Crystal record: MnAg4Au4Cu2 (Cm)

MnAg4Au4Cu2 was derived from MnAu8Cu2 (C2/m) by replacing 50% of the Au by Ag in an ordered pattern.

We optimised the atoms and lattice with plane-wave PBEsol, keeping the symmetry. We then ran the hybrid HSE06 on the result. For comparison we relaxed it with the machine-learned potential MACE-MPA-0.

Computing times, on virtual CPUs of a shared AMD EPYC server
Method | k-points | One run
PBEsol | 9×9×6 | 4.5 min on 4 CPUs
r2SCAN | 9×9×6 | 1.8 min on 8 CPUs
HSE06 | 9×9×6 | 4.2 min on 16 CPUs
HISS | 9×9×6 | 4.3 min on 16 CPUs
MACE-MPA-0 | n/a | under 1 s on 1 CPU
One run is the wall time to compute the 11-atom cell from scratch, at fixed geometry with those k-points, plus any analysis of its bands, orbitals and charges, which differs between methods.

The formation energy's elemental references include antiferromagnetic fcc Mn. HSE06 tends to make a metal's bands too wide and its moments too large, so a GGA is often nearer to measurement. Bulk MnAg4Au4Cu2 was computed with parallel spins. At its relaxed geometry under PBEsol, the lower of two antiparallel starts ends about 25 meV per magnetic atom higher, and no other order was tried.

The crystal is monoclinic, Cm (No. 8), with a = 14.189 Å, b = 4.008 Å, c = 6.330 Å, β = 106.9°. Its sites are Mn 2a (0.9980, 0, 0.996); Cu 2a (0.7249, 0, 0.636), 2a (0.2733, 0, 0.366); Ag 2a (0.9018, 0, 0.538), 2a (0.1824, 0, 0.920), 2a (0.6423, 0, 0.197), 2a (0.4546, 0, 0.272); Au 2a (0.0987, 0, 0.456), 2a (0.8191, 0, 0.083), 2a (0.3582, 0, 0.801), 2a (0.5468, 0, 0.735).

Property | Method and value
Formation energy (eV/atom) | PBEsol gives 0.010, MACE-MPA-0 gives −0.008
Spin moment per atom (μB) | PBEsol gives 0.38, HSE06 gives 0.41
Volume per atom (Å³) | PBEsol gives 15.65, MACE-MPA-0 gives 16.75
Bulk modulus (GPa) | MACE-MPA-0 gives 107

It has no band gap in PBEsol. It has none in HSE06 or HISS either.

At 0 K, MACE-MPA-0 finds no imaginary vibration in a supercell of 22 atoms. Its PBEsol energy of mixing from MnAu8Cu2 and MnAg8Cu2 in the C2/m structure is −32 meV/atom.